Relaxed structures: TaSe2

One point defect at a time was put into a sheet of TaSe2: Se vacancy; Ta vacancy. The perfect cell has 36 atoms. Its lattice was held, and the atoms relaxed.

A sheet of TaSe2, relaxed in PBE (VASP):
36
Lattice="0 12.1324 0 -10.507 -6.0662 0 0 0 16.3549" pbc="T T F"
Se -7.005 -4.044 6.525
Se -8.756 -1.011 6.525
Se -5.253 -1.011 6.525
Se -1.751 -1.011 6.525
Se -7.005 2.022 6.525
Se -3.502 2.022 6.525
Se 0 2.022 6.525
Se -8.756 5.055 6.525
Se -5.253 5.055 6.525
Se -1.751 5.055 6.525
Se -3.502 8.088 6.525
Se 0 8.088 6.525
Ta -8.756 -3.033 8.177
Ta -5.253 -3.033 8.177
Ta -7.005 0 8.177
Ta -3.502 0 8.177
Ta 0 0 8.177
Ta -8.756 3.033 8.177
Ta -5.253 3.033 8.177
Ta -1.751 3.033 8.177
Ta -7.005 6.066 8.177
Ta -3.502 6.066 8.177
Ta 0 6.066 8.177
Ta -1.751 9.099 8.177
Se -8.756 -5.055 9.83
Se -7.005 -2.022 9.83
Se -3.502 -2.022 9.83
Se -8.756 1.011 9.83
Se -5.253 1.011 9.83
Se -1.751 1.011 9.83
Se -7.005 4.044 9.83
Se -3.502 4.044 9.83
Se 0 4.044 9.83
Se -5.253 7.077 9.83
Se -1.751 7.077 9.83
Se 0 10.11 9.83

A neutral Se vacancy in a sheet of TaSe2, 36-atom cell, relaxed in PBE (VASP):
35
Lattice="0 12.1324 0 -10.507 -6.0662 0 0 0 16.3549" pbc="T T F"
Se -5.265 -1.013 6.427
Se -7.001 2.033 6.427
Se -3.495 2.014 6.427
Se -1.74 5.053 6.427
Se -3.51 8.08 6.427
Se -0.004 8.099 6.427
Se -2.005 -1.157 6.506
Se -8.756 -0.719 6.506
Se -5 4.909 6.506
Se -10.455 -4.074 6.776
Se -7.057 -4.074 6.776
Se -8.756 5.116 6.776
Ta -8.756 -2.569 8.016
Ta -0.402 -0.232 8.016
Ta -6.602 5.834 8.016
Ta -5.047 -2.914 8.169
Ta -6.74 0.109 8.216
Ta -3.729 0.175 8.216
Ta -5.292 2.75 8.216
Ta -8.756 2.795 8.169
Ta -1.957 3.152 8.169
Ta -3.276 6.241 8.216
Ta -0.264 6.175 8.216
Ta -1.713 8.816 8.216
Se -6.992 -2.039 9.773
Se -3.43 -1.98 9.803
Se -8.756 0.927 9.803
Se -1.743 1.031 9.773
Se -10.486 4.041 9.773
Se -7.026 4.041 9.773
Se -0.013 4.027 9.773
Se -3.575 4.086 9.803
Se -5.262 7.097 9.773
Se -5.253 1.011 10.122
Se -1.751 7.077 10.122

A neutral Ta vacancy in a sheet of TaSe2, 36-atom cell, relaxed in PBE (VASP):
35
Lattice="0 12.1324 0 -10.507 -6.0662 0 0 0 16.3549" pbc="T T F"
Se -7.018 -4.052 6.525
Se -3.489 2.014 6.525
Se 0 8.104 6.525
Se -8.755 -1.011 6.552
Se -5.254 -1.01 6.552
Se -1.753 -1.012 6.554
Se -7.005 2.022 6.552
Se 0 2.024 6.554
Se -8.754 5.054 6.554
Se -5.253 5.056 6.552
Se -1.752 5.055 6.552
Se -3.502 8.088 6.552
Ta -8.81 -3.127 8.177
Ta -5.253 -3.033 8.177
Ta -7.005 0 8.177
Ta -3.394 0 8.177
Ta -1.697 2.939 8.177
Ta -5.253 3.033 8.177
Ta -8.81 3.127 8.177
Ta -7.113 6.066 8.177
Ta -3.502 6.066 8.177
Ta 0 6.066 8.177
Ta -1.697 9.193 8.177
Se -8.754 -5.054 9.801
Se -7.005 -2.022 9.803
Se -3.489 -2.014 9.83
Se -8.755 1.011 9.803
Se -5.254 1.01 9.803
Se -1.753 1.012 9.801
Se -3.502 4.045 9.803
Se 0 4.028 9.83
Se -7.018 4.052 9.83
Se -5.253 7.077 9.803
Se -1.752 7.077 9.803
Se 0 10.109 9.801
